Relaxed structures: VRu3

Shear strain was applied to VRu3 between [0001] and [11-20]. The strain is the decrease of the right angle between them, in hundredths of a radian. Only the atoms relaxed in the strained cells.

VRu3 (P63/mmc), relaxed in r2SCAN:
{"group": "P6_3/mmc", "cell": {"a": 5.419, "c": 4.223}, "sites": [["Ru", "6h", 0.1695, 0.339, 0.75], ["V", "2c", "1/3", "2/3", 0.25]]}

VRu3 (P63/mmc), relaxed in PBEsol:
{"group": "P6_3/mmc", "cell": {"a": 5.386, "c": 4.216}, "sites": [["Ru", "6h", 0.1692, 0.3384, 0.75], ["V", "2c", "1/3", "2/3", 0.25]]}

VRu3 (P63/mmc), +1.8% shear strain between [0001] and [11-20], relaxed in r2SCAN:
{"group": "C2/c", "cell": {"a": 5.419, "b": 9.386, "c": 4.224, "beta": 91.03}, "sites": [["Ru", "4e", 0, 0.1696, 0.25], ["Ru", "8f", 0.2457, 0.4153, 0.2472], ["V", "4e", 0, 0.3329, 0.75]]}

VRu3 (P63/mmc), +1.8% shear strain between [0001] and [11-20], relaxed in PBEsol:
{"group": "C2/c", "cell": {"a": 5.386, "b": 9.328, "c": 4.216, "beta": 91.03}, "sites": [["Ru", "4e", 0, 0.1693, 0.25], ["Ru", "8f", 0.2462, 0.4154, 0.2476], ["V", "4e", 0, 0.3331, 0.75]]}

VRu3 (P63/mmc), +3.6% shear strain between [0001] and [11-20], relaxed in r2SCAN:
{"group": "C2/c", "cell": {"a": 5.42, "b": 9.386, "c": 4.224, "beta": 92.06}, "sites": [["Ru", "4e", 0, 0.1696, 0.25], ["Ru", "8f", 0.2455, 0.4155, 0.244], ["V", "4e", 0, 0.3317, 0.75]]}

VRu3 (P63/mmc), +3.6% shear strain between [0001] and [11-20], relaxed in PBEsol:
{"group": "C2/c", "cell": {"a": 5.386, "b": 9.328, "c": 4.216, "beta": 92.06}, "sites": [["Ru", "4e", 0, 0.1695, 0.25], ["Ru", "8f", 0.2462, 0.4156, 0.2449], ["V", "4e", 0, 0.3325, 0.75]]}

VRu3 (P63/mmc), +5.4% shear strain between [0001] and [11-20], relaxed in r2SCAN:
{"group": "C2/c", "cell": {"a": 5.421, "b": 9.386, "c": 4.225, "beta": 93.09}, "sites": [["Ru", "4e", 0, 0.1695, 0.25], ["Ru", "8f", 0.2451, 0.4155, 0.239], ["V", "4e", 0, 0.3279, 0.75]]}

VRu3 (P63/mmc), +5.4% shear strain between [0001] and [11-20], relaxed in PBEsol:
{"group": "C2/c", "cell": {"a": 5.388, "b": 9.328, "c": 4.217, "beta": 93.09}, "sites": [["Ru", "4e", 0, 0.1696, 0.25], ["Ru", "8f", 0.246, 0.4159, 0.2419], ["V", "4e", 0, 0.3312, 0.75]]}
